Relaxed structures: C13H12N2O2

Hydrostatic pressure was applied to C13H12N2O2. The atoms and the lattice relaxed at each pressure.

C13H12N2O2 (P-1), relaxed in rVV10:
{"group": "P-1", "cell": {"a": 6.448, "b": 8.817, "c": 10.618, "alpha": 114.3, "beta": 96.23, "gamma": 100.81}, "sites": [["C", "2i", 0.0063, 0.4089, 0.2758], ["C", "2i", 0.0561, 0.745, 0.8366], ["C", "2i", 0.1505, 0.4791, 0.7132], ["C", "2i", 0.1639, 0.3096, 0.8613], ["C", "2i", 0.1941, 0.4683, 0.8527], ["C", "2i", 0.2568, 0.6253, 0.9679], ["C", "2i", 0.2683, 0.7761, 0.9321], ["C", "2i", 0.2872, 0.8884, 0.5772], ["C", "2i", 0.3135, 0.6519, 0.1093], ["C", "2i", 0.341, 0.1677, 0.4017], ["C", "2i", 0.3712, 0.5857, 0.7049], ["C", "2i", 0.4379, 0.8101, 0.6371], ["C", "2i", 0.4457, 0.76, 0.8388], ["H", "2i", 0.0251, 0.152, 0.1408], ["H", "2i", 0.0963, 0.3524, 0.6224], ["H", "2i", 0.1325, 0.87, 0.6098], ["H", "2i", 0.1474, 0.4552, 0.3605], ["H", "2i", 0.243, 0.2351, 0.3635], ["H", "2i", 0.2564, 0.0306, 0.3538], ["H", "2i", 0.2637, 0.8288, 0.4617], ["H", "2i", 0.3157, 0.8989, 0.0269], ["H", "2i", 0.3598, 0.0268, 0.6182], ["H", "2i", 0.361, 0.2202, 0.5169], ["H", "2i", 0.3991, 0.225, 0.0971], ["H", "2i", 0.4909, 0.5095, 0.6915], ["N", "2i", 0.132, 0.1791, 0.8689], ["N", "2i", 0.3633, 0.6802, 0.2274], ["O", "2i", 0.3364, 0.629, 0.5897], ["O", "2i", 0.464, 0.8889, 0.7896]]}

C13H12N2O2 (P-1), at 1 GPa, relaxed in rVV10:
{"group": "P-1", "cell": {"a": 6.262, "b": 8.486, "c": 10.414, "alpha": 67.5, "beta": 76.01, "gamma": 81.36}, "sites": [["C", "2i", 0.0187, 0.8636, 0.7234], ["C", "2i", 0.0372, 0.0869, 0.1649], ["C", "2i", 0.1502, 0.242, 0.2846], ["C", "2i", 0.1704, 0.563, 0.1317], ["C", "2i", 0.1965, 0.3897, 0.1433], ["C", "2i", 0.2527, 0.3397, 0.0289], ["C", "2i", 0.2547, 0.1484, 0.0674], ["C", "2i", 0.264, 0.6843, 0.4228], ["C", "2i", 0.3102, 0.4512, 0.8865], ["C", "2i", 0.3512, 0.2379, 0.5959], ["C", "2i", 0.3702, 0.123, 0.2932], ["C", "2i", 0.4248, 0.8241, 0.3631], ["C", "2i", 0.4385, 0.0749, 0.1596], ["H", "2i", 0.0522, 0.9981, 0.856], ["H", "2i", 0.1016, 0.2847, 0.3747], ["H", "2i", 0.1059, 0.7358, 0.3909], ["H", "2i", 0.1614, 0.8992, 0.6372], ["H", "2i", 0.2426, 0.6301, 0.5386], ["H", "2i", 0.2473, 0.1304, 0.6309], ["H", "2i", 0.2683, 0.3299, 0.6455], ["H", "2i", 0.2964, 0.1141, 0.9732], ["H", "2i", 0.3319, 0.5828, 0.3809], ["H", "2i", 0.3739, 0.3007, 0.4804], ["H", "2i", 0.403, 0.8753, 0.9063], ["H", "2i", 0.4983, 0.1878, 0.306], ["N", "2i", 0.1392, 0.7063, 0.1209], ["N", "2i", 0.3596, 0.5392, 0.7675], ["O", "2i", 0.3287, 0.9646, 0.4094], ["O", "2i", 0.4536, 0.8931, 0.2097]]}

C13H12N2O2 (P-1), at 1 GPa, relaxed in r2SCAN+D3(BJ):
{"group": "P-1", "cell": {"a": 6.27, "b": 8.483, "c": 10.401, "alpha": 67.37, "beta": 76.22, "gamma": 80.87}, "sites": [["C", "2i", 0.0149, 0.8628, 0.724], ["C", "2i", 0.0401, 0.0878, 0.1652], ["C", "2i", 0.152, 0.2418, 0.284], ["C", "2i", 0.1702, 0.5612, 0.1317], ["C", "2i", 0.1967, 0.3884, 0.1437], ["C", "2i", 0.2525, 0.3386, 0.03], ["C", "2i", 0.2549, 0.1484, 0.0683], ["C", "2i", 0.267, 0.6873, 0.4221], ["C", "2i", 0.3093, 0.45, 0.8884], ["C", "2i", 0.3525, 0.2355, 0.5967], ["C", "2i", 0.3701, 0.122, 0.2933], ["C", "2i", 0.4247, 0.8263, 0.3623], ["C", "2i", 0.4376, 0.0738, 0.1606], ["H", "2i", 0.0478, 0.9969, 0.8552], ["H", "2i", 0.1041, 0.2844, 0.3734], ["H", "2i", 0.1101, 0.7391, 0.3897], ["H", "2i", 0.1554, 0.8983, 0.6383], ["H", "2i", 0.2465, 0.6343, 0.5372], ["H", "2i", 0.251, 0.1284, 0.6319], ["H", "2i", 0.27, 0.3274, 0.6455], ["H", "2i", 0.296, 0.1139, 0.9749], ["H", "2i", 0.3355, 0.5862, 0.381], ["H", "2i", 0.3743, 0.2971, 0.4819], ["H", "2i", 0.4055, 0.8774, 0.9045], ["H", "2i", 0.4972, 0.1858, 0.3061], ["N", "2i", 0.1382, 0.7034, 0.1212], ["N", "2i", 0.3585, 0.5382, 0.7709], ["O", "2i", 0.3291, 0.9655, 0.4077], ["O", "2i", 0.4508, 0.894, 0.211]]}

C13H12N2O2 (P-1), at 2 GPa, relaxed in rVV10:
{"group": "P-1", "cell": {"a": 6.129, "b": 8.237, "c": 10.305, "alpha": 68.95, "beta": 76.98, "gamma": 83.82}, "sites": [["C", "2i", 0.0241, 0.864, 0.72], ["C", "2i", 0.0244, 0.0783, 0.1709], ["C", "2i", 0.1556, 0.2477, 0.2828], ["C", "2i", 0.1798, 0.5706, 0.1236], ["C", "2i", 0.2024, 0.3923, 0.1393], ["C", "2i", 0.2371, 0.6837, 0.4188], ["C", "2i", 0.2447, 0.1388, 0.07], ["C", "2i", 0.2505, 0.3345, 0.0271], ["C", "2i", 0.305, 0.4436, 0.8836], ["C", "2i", 0.3678, 0.2469, 0.5867], ["C", "2i", 0.3736, 0.1267, 0.2913], ["C", "2i", 0.4135, 0.8213, 0.3642], ["C", "2i", 0.4362, 0.0727, 0.159], ["H", "2i", 0.0724, 0.0131, 0.8454], ["H", "2i", 0.082, 0.7399, 0.383], ["H", "2i", 0.1141, 0.297, 0.3707], ["H", "2i", 0.1663, 0.8988, 0.6316], ["H", "2i", 0.2083, 0.6296, 0.5349], ["H", "2i", 0.2549, 0.1398, 0.6156], ["H", "2i", 0.2796, 0.0974, 0.9781], ["H", "2i", 0.2876, 0.3416, 0.6361], ["H", "2i", 0.2989, 0.5785, 0.3774], ["H", "2i", 0.4025, 0.3111, 0.4713], ["H", "2i", 0.4052, 0.8726, 0.9097], ["H", "2i", 0.4913, 0.8059, 0.697], ["N", "2i", 0.1483, 0.7179, 0.109], ["N", "2i", 0.3497, 0.531, 0.7641], ["O", "2i", 0.3257, 0.9678, 0.4084], ["O", "2i", 0.4571, 0.8882, 0.2102]]}

C13H12N2O2 (P-1), at 2 GPa, relaxed in r2SCAN+D3(BJ):
{"group": "P-1", "cell": {"a": 6.13, "b": 8.24, "c": 10.272, "alpha": 68.71, "beta": 76.88, "gamma": 82.95}, "sites": [["C", "2i", 0.0217, 0.8617, 0.7212], ["C", "2i", 0.0274, 0.0817, 0.1697], ["C", "2i", 0.1555, 0.2478, 0.2825], ["C", "2i", 0.1777, 0.5697, 0.1246], ["C", "2i", 0.2017, 0.3921, 0.1399], ["C", "2i", 0.2441, 0.6851, 0.4197], ["C", "2i", 0.246, 0.1411, 0.0696], ["C", "2i", 0.2508, 0.3355, 0.0276], ["C", "2i", 0.3061, 0.4449, 0.8847], ["C", "2i", 0.3648, 0.2419, 0.5901], ["C", "2i", 0.3724, 0.1255, 0.2915], ["C", "2i", 0.4146, 0.8238, 0.363], ["C", "2i", 0.4354, 0.0722, 0.1594], ["H", "2i", 0.0679, 0.0078, 0.8475], ["H", "2i", 0.0877, 0.7399, 0.3855], ["H", "2i", 0.1132, 0.2961, 0.3706], ["H", "2i", 0.1631, 0.8957, 0.6335], ["H", "2i", 0.2194, 0.6316, 0.5353], ["H", "2i", 0.2564, 0.1341, 0.6204], ["H", "2i", 0.2817, 0.1007, 0.9775], ["H", "2i", 0.2829, 0.3358, 0.6394], ["H", "2i", 0.3078, 0.581, 0.3781], ["H", "2i", 0.3957, 0.3052, 0.475], ["H", "2i", 0.4064, 0.8754, 0.9082], ["H", "2i", 0.4936, 0.8089, 0.6964], ["N", "2i", 0.1447, 0.7157, 0.1111], ["N", "2i", 0.3526, 0.5324, 0.7662], ["O", "2i", 0.3246, 0.9682, 0.4069], ["O", "2i", 0.4521, 0.8894, 0.2107]]}

C13H12N2O2 (P-1), at 2 GPa, relaxed in HSE06+D3(BJ):
{"group": "P-1", "cell": {"a": 6.175, "b": 8.328, "c": 10.3, "alpha": 67.91, "beta": 76.39, "gamma": 82.31}, "sites": [["C", "2i", 0.0193, 0.8653, 0.7214], ["C", "2i", 0.0331, 0.082, 0.1685], ["C", "2i", 0.1535, 0.2426, 0.2838], ["C", "2i", 0.1749, 0.5649, 0.1274], ["C", "2i", 0.1994, 0.3887, 0.1416], ["C", "2i", 0.2509, 0.687, 0.4203], ["C", "2i", 0.2509, 0.1433, 0.0695], ["C", "2i", 0.2517, 0.336, 0.029], ["C", "2i", 0.3073, 0.4478, 0.8856], ["C", "2i", 0.3621, 0.2413, 0.592], ["C", "2i", 0.3704, 0.1234, 0.2924], ["C", "2i", 0.418, 0.8253, 0.3625], ["C", "2i", 0.4359, 0.0732, 0.1598], ["H", "2i", 0.0595, 0.0055, 0.8499], ["H", "2i", 0.0949, 0.7411, 0.3862], ["H", "2i", 0.1082, 0.2882, 0.3726], ["H", "2i", 0.1613, 0.9007, 0.6342], ["H", "2i", 0.2258, 0.633, 0.5363], ["H", "2i", 0.2538, 0.135, 0.6237], ["H", "2i", 0.2809, 0.3342, 0.6414], ["H", "2i", 0.2893, 0.1063, 0.9764], ["H", "2i", 0.316, 0.584, 0.3791], ["H", "2i", 0.3912, 0.3052, 0.4765], ["H", "2i", 0.4062, 0.8743, 0.9072], ["H", "2i", 0.4983, 0.8109, 0.6961], ["N", "2i", 0.1441, 0.709, 0.1145], ["N", "2i", 0.3545, 0.5361, 0.7674], ["O", "2i", 0.3277, 0.9662, 0.4071], ["O", "2i", 0.4529, 0.8924, 0.2111]]}

C13H12N2O2 (P-1), at 3 GPa, relaxed in rVV10:
{"group": "P-1", "cell": {"a": 6.029, "b": 8.068, "c": 10.253, "alpha": 69.67, "beta": 77.65, "gamma": 85.64}, "sites": [["C", "2i", 0.0153, 0.0701, 0.174], ["C", "2i", 0.0306, 0.867, 0.7188], ["C", "2i", 0.1559, 0.2485, 0.2824], ["C", "2i", 0.1856, 0.5739, 0.1191], ["C", "2i", 0.2055, 0.392, 0.1378], ["C", "2i", 0.2182, 0.6782, 0.4151], ["C", "2i", 0.2392, 0.1307, 0.0724], ["C", "2i", 0.2497, 0.3297, 0.027], ["C", "2i", 0.3014, 0.4387, 0.8832], ["C", "2i", 0.3722, 0.1262, 0.2925], ["C", "2i", 0.3823, 0.2553, 0.5781], ["C", "2i", 0.4036, 0.8159, 0.3662], ["C", "2i", 0.4345, 0.0698, 0.1608], ["H", "2i", 0.0659, 0.7366, 0.3753], ["H", "2i", 0.0868, 0.0252, 0.8402], ["H", "2i", 0.1173, 0.3015, 0.3692], ["H", "2i", 0.1746, 0.9005, 0.6304], ["H", "2i", 0.1812, 0.6226, 0.5312], ["H", "2i", 0.2653, 0.1472, 0.6011], ["H", "2i", 0.2716, 0.085, 0.9821], ["H", "2i", 0.2786, 0.5712, 0.3738], ["H", "2i", 0.3005, 0.3498, 0.6282], ["H", "2i", 0.4061, 0.8707, 0.9085], ["H", "2i", 0.4267, 0.3228, 0.4633], ["H", "2i", 0.4885, 0.8049, 0.6948], ["N", "2i", 0.1549, 0.7239, 0.1017], ["N", "2i", 0.3408, 0.5277, 0.7638], ["O", "2i", 0.318, 0.9653, 0.4094], ["O", "2i", 0.4605, 0.8835, 0.2122]]}

C13H12N2O2 (P-1), at 3 GPa, relaxed in r2SCAN+D3(BJ):
{"group": "P-1", "cell": {"a": 6.02, "b": 8.052, "c": 10.205, "alpha": 69.63, "beta": 77.59, "gamma": 84.95}, "sites": [["C", "2i", 0.0181, 0.0731, 0.1743], ["C", "2i", 0.0269, 0.8641, 0.7187], ["C", "2i", 0.1581, 0.2501, 0.2821], ["C", "2i", 0.1845, 0.5739, 0.1193], ["C", "2i", 0.2062, 0.3925, 0.1379], ["C", "2i", 0.2246, 0.6818, 0.4162], ["C", "2i", 0.24, 0.1322, 0.0726], ["C", "2i", 0.2498, 0.3302, 0.0274], ["C", "2i", 0.3018, 0.4389, 0.8839], ["C", "2i", 0.3737, 0.1267, 0.292], ["C", "2i", 0.3784, 0.2504, 0.5807], ["C", "2i", 0.4063, 0.8197, 0.3651], ["C", "2i", 0.4346, 0.0698, 0.1607], ["H", "2i", 0.0709, 0.7395, 0.3783], ["H", "2i", 0.0834, 0.021, 0.8398], ["H", "2i", 0.1202, 0.3033, 0.3685], ["H", "2i", 0.1695, 0.8968, 0.6303], ["H", "2i", 0.1925, 0.6272, 0.532], ["H", "2i", 0.264, 0.1423, 0.6046], ["H", "2i", 0.2717, 0.0864, 0.9825], ["H", "2i", 0.2855, 0.5754, 0.3747], ["H", "2i", 0.2962, 0.3449, 0.6306], ["H", "2i", 0.4069, 0.8728, 0.9085], ["H", "2i", 0.4204, 0.3169, 0.4662], ["H", "2i", 0.4875, 0.8056, 0.6959], ["N", "2i", 0.152, 0.7228, 0.103], ["N", "2i", 0.3431, 0.5275, 0.7652], ["O", "2i", 0.3207, 0.968, 0.4077], ["O", "2i", 0.4578, 0.8851, 0.2125]]}

C13H12N2O2 (P-1), at 3 GPa, relaxed in HSE06+D3(BJ):
{"group": "P-1", "cell": {"a": 6.052, "b": 8.121, "c": 10.208, "alpha": 69.01, "beta": 77.34, "gamma": 84.47}, "sites": [["C", "2i", 0.0226, 0.0734, 0.1726], ["C", "2i", 0.025, 0.8675, 0.7192], ["C", "2i", 0.1562, 0.2455, 0.283], ["C", "2i", 0.1822, 0.57, 0.1214], ["C", "2i", 0.2041, 0.3895, 0.1392], ["C", "2i", 0.2301, 0.6837, 0.417], ["C", "2i", 0.2438, 0.1343, 0.0721], ["C", "2i", 0.2501, 0.3308, 0.0283], ["C", "2i", 0.303, 0.4416, 0.8842], ["C", "2i", 0.3719, 0.1249, 0.2926], ["C", "2i", 0.3756, 0.2498, 0.5828], ["C", "2i", 0.409, 0.8213, 0.3645], ["C", "2i", 0.4345, 0.0707, 0.1608], ["H", "2i", 0.0765, 0.7407, 0.3791], ["H", "2i", 0.0766, 0.0187, 0.8431], ["H", "2i", 0.1155, 0.2961, 0.3703], ["H", "2i", 0.1682, 0.9015, 0.6313], ["H", "2i", 0.1982, 0.629, 0.5331], ["H", "2i", 0.2608, 0.1432, 0.6086], ["H", "2i", 0.2779, 0.0918, 0.9807], ["H", "2i", 0.2916, 0.5781, 0.376], ["H", "2i", 0.2953, 0.3439, 0.6326], ["H", "2i", 0.4069, 0.8723, 0.9075], ["H", "2i", 0.4152, 0.3161, 0.4677], ["H", "2i", 0.4915, 0.807, 0.6959], ["N", "2i", 0.152, 0.7174, 0.1052], ["N", "2i", 0.3454, 0.5306, 0.7658], ["O", "2i", 0.3241, 0.9664, 0.4077], ["O", "2i", 0.457, 0.8877, 0.2127]]}
